Relaxed structures: Ti3O5

The outermost plane of Ti on both faces of a (001) film of Ti3O5 was replaced by V, Hf or W. The film has 16 atoms in its cell. They relaxed, at the in-plane lattice that an earlier step gave it.

A (001) film of Ti3O5, about 10 Å thick, spin-polarized, relaxed in PBEsol:
16
Lattice="5.221 -0.0005 0 -1.3528 3.507 0 0 0 21.7883" pbc="T T F"
O 2.157 2.847 6.59
Ti 3.247 1.252 6.926
O -0.344 1.882 7.15
Ti 1.053 2.421 8.289
O 2.201 0.849 8.568
O -0.277 1.908 9.68
O 2.228 2.874 10.16
Ti 3.311 1.277 10.439
Ti 0.557 2.229 11.349
O 1.64 0.633 11.628
O 4.145 1.599 12.109
O 1.667 2.657 13.221
Ti 2.815 1.086 13.499
O 4.212 1.625 14.639
Ti 0.622 2.254 14.862
O 1.711 0.66 15.199

A (001) film of Ti3O5, about 10 Å thick, with V for the outermost Ti, spin-polarized, relaxed in PBEsol:
16
Lattice="5.221 -0.0005 0 -1.3528 3.507 0 0 0 21.6093" pbc="T T F"
O -0.146 1.958 6.864
O 2.52 2.986 7.027
V 3.372 1.301 7.09
Ti 0.972 2.389 8.142
O 2.113 0.815 8.501
O -0.26 1.914 9.661
O 2.171 2.852 10.077
Ti 3.27 1.261 10.249
Ti 0.598 2.245 11.361
O 1.698 0.655 11.532
O 4.129 1.593 11.948
O 1.755 2.692 13.108
Ti 2.896 1.117 13.467
V 0.496 2.206 14.519
O 1.348 0.52 14.583
O 4.014 1.548 14.745

A (001) film of Ti3O5, about 10 Å thick, with V for the outermost Ti, spin-polarized, relaxed in r2SCAN:
16
Lattice="5.221 -0.0005 0 -1.3528 3.507 0 0 0 21.6093" pbc="T T F"
O -0.066 1.989 6.821
V 3.491 1.347 6.867
O 2.437 2.954 6.904
Ti 1.042 2.416 8.158
O 2.29 0.883 8.431
O -0.267 1.911 9.63
O 2.15 2.844 10.111
Ti 3.29 1.269 10.234
Ti 0.578 2.237 11.375
O 1.718 0.663 11.498
O 4.135 1.595 11.979
O 1.578 2.623 13.179
Ti 2.826 1.09 13.451
O 1.431 0.552 14.705
V 0.377 2.16 14.742
O 3.934 1.517 14.788

A (001) film of Ti3O5, about 10 Å thick, with Hf for the outermost Ti, relaxed in PBEsol:
16
Lattice="5.221 -0.0005 0 -1.3528 3.507 0 0 0 21.6093" pbc="T T F"
O 2.527 2.989 5.89
Hf 3.495 1.348 6.496
O -0.015 2.008 6.926
O 2.446 0.943 8.168
Ti 1.027 2.41 8.467
O -0.332 1.886 9.549
O 2.321 2.91 9.966
Ti 3.218 1.241 10.432
Ti 0.651 2.265 11.178
O 1.547 0.597 11.644
O 4.2 1.62 12.061
Ti 2.841 1.096 13.142
O 1.423 2.563 13.441
O 3.884 1.498 14.683
Hf 0.373 2.158 15.113
O 1.342 0.518 15.719

A (001) film of Ti3O5, about 10 Å thick, with Hf for the outermost Ti, relaxed in r2SCAN:
16
Lattice="5.221 -0.0005 0 -1.3528 3.507 0 0 0 21.6093" pbc="T T F"
O 2.532 2.991 5.817
Hf 3.495 1.348 6.43
O -0.02 2.007 6.88
O 2.442 0.942 8.104
Ti 1.023 2.409 8.423
O -0.325 1.889 9.529
O 2.302 2.902 9.957
Ti 3.234 1.247 10.432
Ti 0.634 2.259 11.177
O 1.567 0.604 11.653
O 4.193 1.617 12.08
Ti 2.845 1.098 13.186
O 1.426 2.564 13.505
O 3.888 1.5 14.729
Hf 0.373 2.158 15.179
O 1.336 0.516 15.792

A (001) film of Ti3O5, about 10 Å thick, with W for the outermost Ti, relaxed in PBEsol:
16
Lattice="5.221 -0.0005 0 -1.3528 3.507 0 0 0 21.6093" pbc="T T F"
O -0.03 2.003 6.534
W 3.612 1.393 7.169
O 2.537 2.993 7.203
O 1.939 0.748 8.327
Ti 0.755 2.305 8.279
O -0.179 1.946 9.827
Ti 3.266 1.26 9.998
O 2.125 2.834 10.002
O 1.743 0.672 11.607
Ti 0.602 2.247 11.611
O 4.047 1.561 11.782
Ti 3.114 1.201 13.331
O 1.929 2.758 13.282
O 1.331 0.513 14.406
W 0.256 2.113 14.44
O 3.898 1.503 15.075

A (001) film of Ti3O5, about 10 Å thick, with W for the outermost Ti, relaxed in r2SCAN:
16
Lattice="5.221 -0.0005 0 -1.3528 3.507 0 0 0 21.6093" pbc="T T F"
O 0.004 2.016 6.503
W 3.645 1.406 7.14
O 2.567 3.005 7.19
O 1.953 0.753 8.313
Ti 0.766 2.31 8.261
O -0.17 1.949 9.819
Ti 3.278 1.264 9.988
O 2.14 2.84 9.998
O 1.728 0.667 11.611
Ti 0.59 2.242 11.622
O 4.038 1.558 11.79
Ti 3.102 1.197 13.348
O 1.915 2.753 13.296
O 1.301 0.502 14.419
W 0.224 2.101 14.469
O 3.864 1.49 15.106
